Relaxed structures: Al

Films of Al with (311) faces were cut to different thicknesses. Each has the bulk's composition, and bare surfaces. The in-plane lattice was held at the bulk's, and all atoms relaxed.

The (311) surface of Al (Fm-3m), 3.6 Å film, relaxed in PBEsol (VASP):
3
Lattice="4.917 0 0 -0.8195 2.718 0 0 0 15.421" pbc="T T F"
Al 1.732 2.005 6.481
Al 4.097 1.235 7.71
Al 1.546 0.466 8.94

The (311) surface of Al (Fm-3m), 6.1 Å film, relaxed in PBEsol (VASP):
5
Lattice="4.917 0 0 -0.8195 2.718 0 0 0 17.842" pbc="T T F"
Al 1.591 1.962 6.53
Al 4.052 1.222 7.639
Al 1.639 0.494 8.921
Al 3.323 2.484 10.203
Al 0.867 1.744 11.312

The (311) surface of Al (Fm-3m), 8.5 Å film, relaxed in PBEsol (VASP):
7
Lattice="4.917 0 0 -0.8195 2.718 0 0 0 20.263" pbc="T T F"
Al 1.437 1.916 6.539
Al 3.932 1.186 7.626
Al 1.562 0.471 8.943
Al 3.278 2.471 10.131
Al 0.896 1.753 11.32
Al 3.443 1.038 12.637
Al 1.022 0.308 13.724

The (311) surface of Al (Fm-3m), 10.9 Å film, relaxed in PBEsol (VASP):
9
Lattice="4.917 0 0 -0.8195 2.718 0 0 0 22.6839" pbc="T T F"
Al 1.643 1.978 6.493
Al 4.108 1.239 7.602
Al 1.651 0.498 8.917
Al 3.288 2.474 10.104
Al 0.819 1.73 11.342
Al 3.268 0.985 12.58
Al 0.807 0.243 13.767
Al 2.448 2.22 15.081
Al -0.004 1.481 16.191
